Relaxed structures from a DFT study of interstitial Cr in In2O3 (Ia-3)

They can include metastable forms and reference structures, such as a clean host or a free molecule. Learned potentials proposed many of the starting structures, and made any amorphous part.

A periodic cell (CrIn32O48, charge +6), relaxed in DD-RSH-CAM:
81
Lattice="0 0 -10.1568 0 10.1568 0 10.1568 0 0" pbc="T T T"
O 3.752 1.347 -9.195
O 6.41 3.767 -9.203
O 1.386 6.496 -9.189
O 8.865 8.825 -9.048
O 4.129 8.679 -8.858
O 6.537 1.064 -8.83
O 0.862 3.714 -8.809
O 3.637 4.096 -8.754
O 8.687 5.949 -8.813
O 5.996 6.486 -8.803
O 9.822 1.046 -8.556
O 1.457 9.312 -8.564
In 5.038 2.659 -7.967
In 10.011 7.269 -8.006
Cr 0.508 0.009 -7.616
In 3.436 0.01 -7.61
In 7.746 0.015 -7.607
In 2.191 5.088 -7.611
In 7.148 5.089 -7.611
In 5.038 7.518 -7.255
In 10.011 2.909 -7.215
O 1.456 0.867 -6.671
O 9.827 9.14 -6.661
O 3.637 6.08 -6.468
O 4.129 1.498 -6.362
O 5.999 3.689 -6.419
O 8.69 4.234 -6.411
O 0.863 6.465 -6.413
O 6.537 9.113 -6.391
O 8.848 1.364 -6.163
O 1.387 3.681 -6.033
O 6.409 6.41 -6.019
O 3.752 8.829 -6.026
In 5.007 5.1 -5.05
In 5.077 0.034 -4.979
In 2.603 2.309 -4.989
In 7.534 2.952 -5.044
In 10.129 5.097 -4.986
In 2.507 7.317 -5.046
In 7.364 7.825 -4.843
In 9.967 0.162 -4.695
O 6.522 1.351 -4.13
O 3.641 3.801 -4.068
O 8.692 6.439 -4.075
O 1.326 8.888 -4.08
O 0.999 1.518 -3.756
O 9.143 3.658 -3.732
O 1.322 6.08 -3.662
O 4.052 6.532 -3.736
O 3.717 1.022 -3.648
O 6.375 4.125 -3.648
O 5.941 8.767 -3.649
O 8.686 9.14 -3.648
In 5.035 2.606 -2.887
In 10.146 7.562 -2.878
In 2.244 0.009 -2.533
In 7.162 0.01 -2.532
In 2.849 5.088 -2.533
In 7.902 5.088 -2.534
In 10.146 2.615 -2.189
In 5.034 7.569 -2.179
O 8.687 1.037 -1.418
O 5.941 1.408 -1.413
O 1.322 4.096 -1.404
O 6.374 6.05 -1.42
O 3.719 9.153 -1.416
O 4.052 3.643 -1.329
O 9.143 6.519 -1.334
O 1 8.658 -1.313
O 1.326 1.288 -0.986
O 8.692 3.739 -0.99
O 3.639 6.375 -0.998
O 6.528 8.825 -0.931
In 9.967 10.014 -0.371
In 7.365 2.351 -0.222
In 10.129 5.081 -0.08
In 2.602 7.868 -0.076
In 5.078 10.141 -0.084
In 2.507 2.859 -0.019
In 5.006 5.075 -0.015
In 7.532 7.219 -0.024

A periodic cell (CrIn32O48, charge +5, net moment 1 μB), relaxed in DD-RSH-CAM:
81
Lattice="0 0 -10.1568 0 10.1568 0 10.1568 0 0" pbc="T T T"
O 3.272 1.335 -9.205
O 6.458 3.74 -9.191
O 1.364 6.424 -9.154
O 8.745 8.667 -9.153
Cr 1.173 1.323 -9.125
O 9.472 1.197 -8.868
O 6.432 1 -8.792
O 1.142 3.047 -8.75
O 8.789 5.916 -8.791
O 6.047 6.526 -8.811
O 3.954 8.764 -8.809
O 1.342 9.643 -8.808
O 3.749 4.166 -8.728
In 5.121 2.596 -7.918
In 9.98 7.377 -7.857
In 7.243 5.072 -7.6
In 7.968 10.128 -7.622
In 2.289 5.112 -7.523
In 3.071 10.134 -7.417
In 5.111 7.611 -7.259
In 10.072 2.601 -7.015
O 1.353 0.963 -6.58
O 8.802 4.145 -6.456
O 3.772 6.084 -6.468
O 9.197 8.722 -6.45
O 6.436 9.193 -6.532
O 4.167 1.459 -6.433
O 6.07 3.689 -6.416
O 0.998 6.452 -6.414
O 8.719 1.327 -6.058
O 1.434 3.745 -6.05
O 6.52 6.435 -6.067
O 3.741 8.793 -5.985
In 5.145 0.006 -5.074
In 2.567 2.22 -5.058
In 7.589 2.904 -5.055
In 5.119 5.111 -5.063
In 2.577 7.261 -5.06
In 7.617 7.957 -5.082
In 10.143 10.133 -5.07
In 0.013 5.089 -5.032
O 1.413 8.79 -4.154
O 6.494 1.361 -4.119
O 3.671 3.745 -4.123
O 8.744 6.423 -4.13
O 6.061 8.731 -3.754
O 3.738 0.969 -3.712
O 9.192 3.66 -3.742
O 6.431 4.113 -3.669
O 4.123 6.507 -3.737
O 8.821 9.193 -3.65
O 1.006 1.382 -3.637
O 1.359 6.048 -3.65
In 10.148 7.588 -2.969
In 5.083 2.552 -2.946
In 2.263 10.054 -2.663
In 2.919 5.102 -2.602
In 7.941 5.105 -2.589
In 7.181 10.151 -2.608
In 10.106 2.565 -2.214
In 5.106 7.61 -2.231
O 8.666 1.025 -1.493
O 5.932 1.41 -1.36
O 4.217 3.752 -1.418
O 1.375 4.087 -1.351
O 6.431 6.066 -1.446
O 9.164 6.556 -1.383
O 0.995 8.71 -1.365
O 3.711 9.16 -1.431
O 8.748 3.737 -0.98
O 3.676 6.393 -0.995
O 6.496 8.832 -0.962
O 1.177 1.326 -0.697
In 9.688 9.8 -0.409
In 7.475 2.256 -0.116
In 2.786 3.121 -0.117
In 10.12 5.168 -0.142
In 2.576 7.86 -0.082
In 5.137 5.141 -0.014
In 7.549 7.224 -0.026
In 5.038 10.134 -0.029

A periodic cell (CrIn32O48, charge +4, net moment 2 μB), relaxed in DD-RSH-CAM:
81
Lattice="0 0 -10.1568 0 10.1568 0 10.1568 0 0" pbc="T T T"
O 3.33 1.346 -9.195
O 6.451 3.732 -9.194
O 1.372 6.44 -9.154
O 8.691 8.665 -9.157
Cr 1.224 1.233 -9.114
O 9.459 1.21 -8.86
O 1.362 9.576 -8.894
O 6.45 1.001 -8.782
O 8.812 5.932 -8.78
O 6.061 6.5 -8.805
O 4.08 8.755 -8.798
O 1.159 3.028 -8.734
O 3.744 4.176 -8.728
In 5.1 2.58 -7.929
In 10.028 7.455 -7.893
In 7.251 5.064 -7.609
In 7.981 10.131 -7.623
In 2.271 5.112 -7.535
In 3.033 10.075 -7.469
In 5.127 7.608 -7.26
In 10.08 2.594 -7.055
O 1.363 0.977 -6.578
O 4.152 1.422 -6.451
O 8.796 4.131 -6.46
O 3.767 6.074 -6.471
O 9.2 8.73 -6.451
O 6.447 9.193 -6.518
O 6.058 3.677 -6.419
O 0.991 6.466 -6.422
O 8.723 1.334 -6.054
O 6.518 6.426 -6.061
O 1.427 3.756 -6.045
O 3.729 8.78 -5.998
In 5.133 0.008 -5.085
In 2.571 2.214 -5.084
In 7.588 2.899 -5.057
In 5.107 5.102 -5.064
In 2.569 7.255 -5.07
In 7.611 7.959 -5.084
In 10.143 10.139 -5.082
In 0.004 5.087 -5.045
O 1.41 8.795 -4.179
O 6.489 1.36 -4.114
O 3.663 3.743 -4.118
O 8.737 6.419 -4.132
O 3.732 0.971 -3.718
O 9.186 3.661 -3.732
O 6.425 4.11 -3.67
O 1.35 6.048 -3.656
O 4.113 6.507 -3.73
O 6.046 8.735 -3.749
O 8.807 9.19 -3.671
O 0.997 1.383 -3.638
In 10.14 7.592 -2.974
In 5.075 2.552 -2.933
In 2.25 10.053 -2.675
In 2.908 5.124 -2.579
In 7.935 5.098 -2.583
In 7.193 10.151 -2.6
In 10.104 2.555 -2.201
In 5.077 7.625 -2.214
O 8.694 0.993 -1.472
O 5.953 1.418 -1.353
O 4.188 3.761 -1.41
O 1.363 4.099 -1.354
O 6.414 6.059 -1.445
O 9.152 6.543 -1.387
O 0.972 8.71 -1.42
O 3.701 9.206 -1.42
O 8.751 3.732 -0.97
O 3.646 6.453 -0.966
O 6.484 8.822 -0.977
O 1.216 1.343 -0.691
In 9.752 9.797 -0.334
In 7.513 2.241 -0.089
In 2.752 3.111 -0.1
In 10.122 5.174 -0.127
In 5.107 5.152 -0.007
In 7.543 7.215 -0.026
In 2.549 7.984 -0.021
In 5.064 10.14 -0.017

A periodic cell (CrIn32O48, charge +3, net moment 3 μB), relaxed in DD-RSH-CAM:
81
Lattice="0 0 -10.1568 0 10.1568 0 10.1568 0 0" pbc="T T T"
O 6.468 3.722 -9.186
O 1.395 6.428 -9.168
O 8.702 8.711 -9.189
O 3.348 1.355 -9.128
Cr 1.242 1.241 -8.92
O 1.356 9.416 -8.895
O 6.431 0.994 -8.768
O 9.419 1.265 -8.807
O 1.037 3.339 -8.807
O 3.741 4.135 -8.763
O 8.821 5.971 -8.753
O 6.065 6.486 -8.811
O 4.123 8.738 -8.799
In 5.068 2.57 -7.94
In 10.104 7.54 -7.946
In 2.225 5.069 -7.591
In 7.246 5.074 -7.615
In 7.984 10.145 -7.624
In 3.056 10.028 -7.491
In 5.126 7.583 -7.261
In 10.029 2.672 -7.106
O 1.356 1.035 -6.816
O 3.742 6.043 -6.497
O 9.208 8.753 -6.46
O 6.451 9.191 -6.508
O 4.135 1.399 -6.422
O 6.042 3.665 -6.422
O 8.762 4.167 -6.43
O 0.978 6.469 -6.441
O 6.504 6.424 -6.054
O 8.739 1.364 -6.04
O 1.4 3.742 -6.028
O 3.733 8.761 -5.996
In 2.572 2.223 -5.094
In 5.091 5.091 -5.072
In 2.548 7.246 -5.088
In 7.614 7.959 -5.086
In 10.13 10.146 -5.091
In 5.125 10.154 -5.061
In 7.584 2.902 -5.038
In 10.154 5.101 -5.039
O 1.41 8.821 -4.19
O 6.488 1.351 -4.098
O 3.665 3.741 -4.12
O 8.73 6.422 -4.118
O 3.722 0.976 -3.694
O 0.995 1.394 -3.732
O 9.192 3.655 -3.712
O 6.425 4.108 -3.66
O 1.352 6.064 -3.676
O 4.109 6.503 -3.738
O 6.045 8.729 -3.74
O 8.803 9.185 -3.678
In 10.137 7.584 -2.956
In 5.075 2.547 -2.917
In 2.902 5.125 -2.579
In 2.217 10.103 -2.622
In 7.207 10.136 -2.578
In 7.959 5.076 -2.549
In 10.146 2.538 -2.18
In 5.077 7.614 -2.204
O 8.712 0.974 -1.461
O 0.975 8.701 -1.451
O 4.168 3.732 -1.402
O 1.364 4.123 -1.423
O 6.423 6.045 -1.433
O 9.185 6.484 -1.361
O 3.704 9.207 -1.41
O 5.973 1.41 -1.342
O 8.753 3.703 -0.955
O 3.655 6.451 -0.971
O 6.484 8.802 -0.977
O 1.267 1.355 -0.743
In 9.864 9.862 -0.299
In 7.541 2.216 -0.059
In 2.673 3.055 -0.135
In 5.101 5.123 -0.009
In 10.146 5.073 -0.033
In 7.584 7.207 -0.026
In 2.539 7.982 -0.018
In 5.071 10.132 -0.016

A periodic cell (CrIn32O48, charge +6, net moment 4 μB), relaxed in DD-RSH-CAM:
81
Lattice="0 0 -10.1568 0 10.1568 0 10.1568 0 0" pbc="T T T"
In 5.018 5.088 -10.155
In 2.514 2.856 -10.131
In 7.569 7.301 -10.098
O 3.693 1.36 -9.174
O 6.465 3.771 -9.224
O 1.417 6.474 -9.203
O 8.8 8.879 -9.021
O 6.457 1.071 -8.819
O 0.928 3.749 -8.822
O 3.694 4.12 -8.756
O 8.754 6.019 -8.773
O 6.015 6.499 -8.784
O 4.091 8.719 -8.825
O 9.589 1.215 -8.662
O 1.318 9.293 -8.579
In 5.035 2.603 -7.99
In 10.108 7.408 -8
Cr 0.175 0.034 -7.571
In 3.117 0.018 -7.608
In 2.226 5.103 -7.632
In 7.216 5.085 -7.633
In 7.656 10.15 -7.61
In 10.107 2.811 -7.265
In 5.039 7.568 -7.257
O 1.334 0.911 -6.594
O 6.032 3.649 -6.469
O 3.689 6.071 -6.451
O 9.584 8.969 -6.529
O 4.098 1.465 -6.39
O 8.749 4.159 -6.436
O 0.937 6.476 -6.436
O 6.453 9.091 -6.386
O 8.8 1.281 -6.188
O 1.41 3.727 -6.029
O 6.459 6.395 -6.007
O 3.688 8.83 -6.035
In 7.524 2.82 -5.178
In 5.076 5.026 -5.146
In 0.028 5.127 -5.086
In 2.446 7.366 -5.146
In 5.033 0.011 -5.013
In 2.577 2.276 -5.042
In 7.449 7.844 -4.886
In 10.042 0.071 -4.778
O 6.492 1.323 -4.138
O 3.686 3.852 -4.072
O 8.753 6.338 -4.051
O 1.364 8.858 -4.035
O 9.293 3.394 -3.876
O 0.948 1.526 -3.757
O 4.202 6.739 -3.835
O 3.699 1.045 -3.657
O 6.511 4.09 -3.689
O 1.428 6.072 -3.675
O 5.958 8.729 -3.661
O 8.712 9.099 -3.64
In 5.068 2.584 -2.893
In 0.028 7.567 -2.842
In 2.25 0.01 -2.521
In 7.201 0.002 -2.527
In 2.786 4.979 -2.467
In 7.83 5.196 -2.461
In 0.018 2.508 -2.091
In 5.08 7.683 -2.058
O 8.731 1.01 -1.38
O 5.98 1.412 -1.409
O 1.281 4.067 -1.379
O 6.354 6.113 -1.36
O 3.725 9.194 -1.379
O 4.065 3.642 -1.331
O 9.135 6.546 -1.309
O 1 8.689 -1.306
O 8.684 3.761 -1.114
O 3.616 6.4 -1.089
O 1.401 1.294 -0.981
O 6.521 8.863 -0.893
In 7.431 2.314 -0.187
In 10.072 10.068 -0.224
In 5.05 0.033 -0.022
In 10.126 5.105 -0.046
In 2.575 7.921 -0.028

A periodic cell (CrIn32O48, charge +6, net moment 4 μB), relaxed in HSE06:
81
Lattice="0 0 -10.1568 0 10.1568 0 10.1568 0 0" pbc="T T T"
In 2.513 2.856 -10.135
In 7.574 7.294 -10.105
O 3.682 1.358 -9.179
O 6.471 3.771 -9.216
O 1.422 6.471 -9.197
O 8.781 8.864 -9.034
O 6.448 1.072 -8.814
O 0.93 3.734 -8.832
O 3.696 4.122 -8.752
O 8.757 6.006 -8.767
O 6.014 6.506 -8.794
O 4.095 8.715 -8.829
O 9.563 1.223 -8.683
O 1.312 9.287 -8.581
In 5.035 2.605 -7.986
In 10.101 7.403 -7.988
Cr 0.154 0.035 -7.569
In 3.106 0.018 -7.612
In 2.225 5.104 -7.631
In 7.217 5.083 -7.632
In 7.654 10.144 -7.614
In 10.098 2.81 -7.269
In 5.04 7.569 -7.259
O 1.334 0.915 -6.593
O 6.03 3.644 -6.455
O 3.693 6.07 -6.456
O 9.559 8.951 -6.515
O 4.102 1.471 -6.389
O 8.75 4.166 -6.435
O 0.934 6.478 -6.417
O 6.445 9.092 -6.385
O 8.793 1.283 -6.188
O 1.422 3.728 -6.04
O 6.478 6.395 -6.02
O 3.68 8.837 -6.037
In 7.541 2.823 -5.166
In 2.587 2.29 -5.054
In 5.082 5.046 -5.135
In 0.034 5.104 -5.067
In 2.454 7.37 -5.142
In 5.03 0.011 -5.017
In 7.465 7.841 -4.9
In 10.022 0.09 -4.78
O 6.501 1.313 -4.139
O 3.684 3.858 -4.076
O 8.759 6.34 -4.058
O 1.365 8.881 -4.047
O 9.298 3.403 -3.862
O 0.936 1.565 -3.77
O 4.205 6.723 -3.83
O 3.694 1.051 -3.656
O 6.512 4.089 -3.684
O 1.431 6.078 -3.67
O 5.945 8.706 -3.677
O 8.71 9.098 -3.631
In 5.072 2.588 -2.89
In 0.031 7.569 -2.847
In 2.249 0.015 -2.52
In 7.196 -0.001 -2.527
In 2.805 5 -2.471
In 7.855 5.171 -2.471
In 0.007 2.526 -2.08
In 5.079 7.667 -2.058
O 8.729 1.007 -1.393
O 5.976 1.416 -1.403
O 1.288 4.082 -1.389
O 6.362 6.095 -1.375
O 3.728 9.196 -1.389
O 4.07 3.638 -1.329
O 9.143 6.55 -1.312
O 1.004 8.678 -1.307
O 8.685 3.764 -1.076
O 3.615 6.4 -1.073
O 1.397 1.291 -0.981
O 6.529 8.863 -0.897
In 7.441 2.308 -0.171
In 10.059 10.052 -0.228
In 5.048 0.031 -0.023
In 5.023 5.087 0
In 10.134 5.109 -0.043
In 2.576 7.922 -0.021

A periodic cell (CrIn32O48, charge +6, net moment 4 μB), relaxed in DD-RSH-CAM:
81
Lattice="0 0 -10.1568 0 10.1568 0 10.1568 0 0" pbc="T T T"
In 2.498 2.833 -10.134
In 7.592 7.267 -10.136
O 3.705 1.354 -9.173
O 6.446 3.759 -9.169
O 1.43 6.463 -9.204
O 8.812 8.846 -9.073
O 6.47 1.056 -8.806
O 0.96 3.723 -8.823
O 8.76 6.005 -8.767
O 6.032 6.499 -8.804
O 4.107 8.707 -8.834
O 9.584 1.184 -8.663
O 3.709 4.113 -8.742
O 1.351 9.276 -8.601
In 5.047 2.604 -7.962
In 10.11 7.383 -7.998
Cr 0.22 0.009 -7.604
In 3.142 0.011 -7.616
In 2.213 5.088 -7.636
In 7.224 5.089 -7.618
In 7.703 10.113 -7.643
In 10.136 2.787 -7.276
In 5.052 7.573 -7.272
O 1.36 0.903 -6.619
O 9.593 8.969 -6.566
O 8.772 4.139 -6.48
O 3.665 6.086 -6.488
O 4.11 1.47 -6.385
O 6.074 3.637 -6.365
O 0.913 6.439 -6.422
O 6.473 9.11 -6.385
O 8.831 1.271 -6.182
O 1.41 3.712 -6.026
O 6.429 6.392 -6.007
O 3.703 8.827 -6.043
In 7.675 2.781 -5.186
In 4.979 5.032 -5.205
In 2.421 7.365 -5.168
In 5.052 0.031 -5.028
In 2.557 2.26 -5.045
In 10.148 5.071 -5.029
In 7.436 7.856 -4.88
In 10.052 0.066 -4.795
O 6.476 1.452 -4.103
O 3.653 3.834 -4.069
O 8.762 6.436 -4.075
O 1.365 8.852 -4.06
O 4.207 6.733 -3.865
O 0.962 1.5 -3.758
O 3.692 1.014 -3.67
O 9.035 3.656 -3.747
O 1.426 6.072 -3.678
O 5.959 8.781 -3.663
O 8.704 9.149 -3.646
O 6.268 4.268 -3.456
In 0.03 7.585 -2.863
In 4.962 2.517 -2.839
In 2.23 0.009 -2.52
In 7.203 0.026 -2.524
In 2.766 4.985 -2.462
In 8.019 5.14 -2.471
In 10.109 2.564 -2.199
In 5.11 7.665 -2.074
O 8.714 1.032 -1.404
O 5.967 1.406 -1.381
O 1.262 4.064 -1.402
O 6.408 6.056 -1.418
O 3.731 9.185 -1.392
O 4.035 3.636 -1.313
O 9.19 6.535 -1.31
O 1.004 8.695 -1.322
O 3.646 6.395 -1.106
O 1.37 1.316 -1.013
O 8.706 3.744 -0.967
O 6.53 8.841 -0.909
In 10.062 10.089 -0.263
In 7.433 2.308 -0.151
In 5.057 0.01 -0.018
In 5.04 5.082 -0.008
In 10.142 5.079 -0.021
In 2.582 7.912 -0.048

A periodic cell (CrIn32O48, charge +5, net moment 1 μB), relaxed in DD-RSH-CAM:
81
Lattice="0 0 -10.1568 0 10.1568 0 10.1568 0 0" pbc="T T T"
In 7.506 7.183 -10.155
Cr 0.885 1.189 -9.251
O 3.709 1.39 -9.226
O 6.43 3.747 -9.215
O 9.381 1.142 -9.057
O 1.353 6.489 -9.139
O 8.712 8.648 -9.14
O 6.557 0.996 -8.802
O 8.794 5.915 -8.791
O 6.029 6.5 -8.795
O 4.009 8.761 -8.794
O 1.362 9.811 -8.845
O 1.182 2.747 -8.681
O 3.67 4.2 -8.736
In 5.117 2.561 -7.958
In 9.979 7.41 -7.853
In 7.244 5.052 -7.609
In 7.931 10.094 -7.594
In 3.04 0.038 -7.488
In 2.305 5.194 -7.518
In 5.098 7.629 -7.259
In 0.025 2.577 -6.868
O 8.835 4.122 -6.475
O 6.412 9.179 -6.506
O 1.377 0.954 -6.374
O 4.16 1.462 -6.424
O 6.061 3.678 -6.441
O 3.786 6.113 -6.448
O 0.999 6.497 -6.393
O 9.173 8.719 -6.428
O 8.728 1.314 -6.095
O 6.525 6.423 -6.069
O 1.491 3.804 -6.044
O 3.693 8.829 -6.019
In 5.101 0.008 -5.085
In 7.581 2.905 -5.088
In 5.114 5.109 -5.067
In 7.594 7.943 -5.067
In 2.599 2.212 -5.031
In 0.014 5.107 -5.043
In 2.595 7.289 -5.044
In 10.153 10.113 -5.033
O 6.48 1.369 -4.163
O 3.675 3.755 -4.109
O 8.741 6.42 -4.125
O 1.419 8.778 -4.116
O 9.19 3.666 -3.765
O 6.041 8.736 -3.755
O 3.75 0.972 -3.677
O 6.434 4.113 -3.686
O 4.12 6.508 -3.724
O 1.006 1.389 -3.591
O 1.36 6.022 -3.638
O 8.821 9.183 -3.614
In 0.013 7.56 -2.985
In 5.085 2.567 -2.945
In 7.152 0.026 -2.651
In 2.919 5.107 -2.564
In 7.921 5.11 -2.595
In 2.264 10.064 -2.641
In 10.104 2.589 -2.226
In 5.092 7.624 -2.219
O 8.677 1.032 -1.541
O 5.967 1.419 -1.398
O 4.195 3.752 -1.409
O 6.405 6.061 -1.443
O 9.145 6.599 -1.376
O 0.984 8.698 -1.372
O 3.727 9.184 -1.419
O 1.378 4.065 -1.272
O 8.75 3.762 -0.991
O 3.651 6.435 -0.977
O 6.557 8.848 -0.967
O 1.226 1.325 -0.734
In 9.502 9.608 -0.586
In 7.464 2.28 -0.152
In 10.128 5.22 -0.155
In 2.814 3.005 -0.087
In 5.078 5.149 -0.001
In 2.584 7.948 -0.039
In 5.095 10.153 -0.011
